Relaxed structures: WMo2

Films of WMo2 with (001) faces were cut to different thicknesses. Each has the bulk's composition, and bare surfaces. The in-plane lattice was held at the bulk's, and all atoms relaxed.

The (001) surface of WMo2 (I4/mmm), 4.7 Å film, relaxed in PBEsol (GPAW):
3
Lattice="3.1359 0 0 0 3.1359 0 0 0 16.1405" pbc="T T F"
Mo 0 0 6.595
W 1.568 1.568 8.07
Mo 0 0 9.545

The (001) surface of WMo2 (I4/mmm), 9.4 Å film, relaxed in PBEsol (GPAW):
6
Lattice="3.1359 0 0 0 3.1359 0 0 0 20.8521" pbc="T T F"
Mo 0 0 6.649
W 1.568 1.568 8.038
Mo 0 0 9.671
Mo 1.568 1.568 11.182
W 0 0 12.814
Mo 1.568 1.568 14.203

The (001) surface of WMo2 (I4/mmm), 14.1 Å film, relaxed in PBEsol (GPAW):
9
Lattice="3.1359 0 0 0 3.1359 0 0 0 25.5636" pbc="T T F"
Mo 0 0 6.643
W 1.568 1.568 8.045
Mo 0 0 9.658
Mo 1.568 1.568 11.212
W 0 0 12.782
Mo 1.568 1.568 14.351
Mo 0 0 15.906
W 1.568 1.568 17.519
Mo 0 0 18.921

The (001) surface of WMo2 (I4/mmm), 18.8 Å film, relaxed in PBEsol (GPAW):
12
Lattice="3.1359 0 0 0 3.1359 0 0 0 30.2751" pbc="T T F"
Mo 0 0 6.645
W 1.568 1.568 8.046
Mo 0 0 9.666
Mo 1.568 1.568 11.199
W 0 0 12.791
Mo 1.568 1.568 14.347
Mo 0 0 15.928
W 1.568 1.568 17.484
Mo 0 0 19.076
Mo 1.568 1.568 20.609
W 0 0 22.23
Mo 1.568 1.568 23.63
